Crystal record: NiV2S6 (C2/m)

This crystal was derived from MnV2S6 (C2/m) by replacing Mn by Fe, then replacing Fe by Ni.

Method
Structure relaxed by r2SCAN+D3(BJ) in the program VASP.

Computing times, on virtual CPUs of a shared Intel Xeon server
Method | k-points | One run
r2SCAN+D3(BJ) (VASP) | 9×5×9 | not given
r2SCAN+D3(BJ) (GPAW) | 9×5×9 | 14 min on 8 CPUs
MS-PBEl (VASP) | 9×5×9 | not given
PBEsol+DMFT (w2dynamics) | 12×12×4 | not given
One run is the wall time to compute the 9-atom cell from scratch, at fixed geometry with those k-points, plus any analysis of its bands, orbitals and charges, which differs between methods. DMFT's k-points and times are for primitive cells, which can have fewer atoms, and one run covers its bands and all the iterations of its loop.

The cell's proportions changed by 38% as it relaxed. The properties listed below are for a state with no moment on Ni. The formation energy's elemental references include the S8 molecule. The density of states is a broadened average over interpolated bands, and can be 20% or more from the value at the Fermi level itself.

Properties
Property | r2SCAN+D3(BJ)
Formation energy (eV/atom) | −0.817
Volume per atom (Å³) | 16.60
Density of states at E_F (states/eV per atom) | 0.57

It has no band gap in r2SCAN+D3(BJ), and the states at the Fermi level are mainly V d and S p. The hybrid HSE06+D3(BJ) in the program VASP has no result, as it failed a test of convergence. Dynamical mean-field theory (PBEsol+DMFT in w2dynamics; U = 8.5 eV and J = 0.93 eV on Ni d; U = 4.9 eV and J = 0.64 eV on V d; a static U of 3 eV on S p) describes the paramagnet at 600 K. Such results depend on U and J, and some true Mott insulators stay metals. The paramagnet is a Fermi liquid. It has a mass enhancement of 1.4 and no large unscreened d moment.

Structure
The crystal is monoclinic (C2/m). Its primitive cell in JSON:
{"lattice_angstrom": [[3.2295, 0.0, 0.0], [0.0, -2.1048, -7.4222], [-1.6148, 6.2275, -0.0194]], "species": ["S", "S", "S", "S", "S", "S", "V", "V", "Ni"], "fractional": [[0.1847, 0.1395, 0.3694], [0.8153, 0.8605, 0.6306], [0.1346, 0.547, 0.2692], [0.8654, 0.453, 0.7308], [0.5173, 0.8075, 0.0346], [0.4827, 0.1925, 0.9654], [0.3259, 0.6445, 0.6518], [0.6741, 0.3555, 0.3482], [0.0, 0.0, 0.0]]}